Relaxed structures: CeZrNi4

Biaxial strain was applied to CeZrNi4 in the (001) plane. Positive strain is tensile. The atoms and the rest of the lattice relaxed, so that the only stress is the imposed one.

CeZrNi4 (F-43m), -1% biaxial strain in the (001) plane, relaxed in PBEsol (VASP):
{"group": "I-4m2", "cell": {"a": 4.882, "c": 7.052}, "sites": [["Ce", "2a", 0, 0, 0], ["Ni", "8i", 0, 0.2491, 0.3754], ["Zr", "2d", 0, 0.5, 0.75]]}

CeZrNi4 (F-43m), -2% biaxial strain in the (001) plane, relaxed in PBEsol (VASP):
{"group": "I-4m2", "cell": {"a": 4.832, "c": 7.132}, "sites": [["Ce", "2a", 0, 0, 0], ["Ni", "8i", 0, 0.2492, 0.3753], ["Zr", "2d", 0, 0.5, 0.75]]}

CeZrNi4 (F-43m), -3% biaxial strain in the (001) plane, relaxed in PBEsol (VASP):
{"group": "I-4m2", "cell": {"a": 4.783, "c": 7.214}, "sites": [["Ce", "2a", 0, 0, 0], ["Ni", "8i", 0, 0.2492, 0.3753], ["Zr", "2d", 0, 0.5, 0.75]]}

CeZrNi4 (F-43m), -3% biaxial strain in the (001) plane, other dimensions held, relaxed in PBEsol (VASP):
{"group": "I-4m2", "cell": {"a": 4.783, "c": 6.973}, "sites": [["Ce", "2a", 0, 0, 0], ["Ni", "8i", 0, 0.2494, 0.3754], ["Zr", "2d", 0, 0.5, 0.75]]}
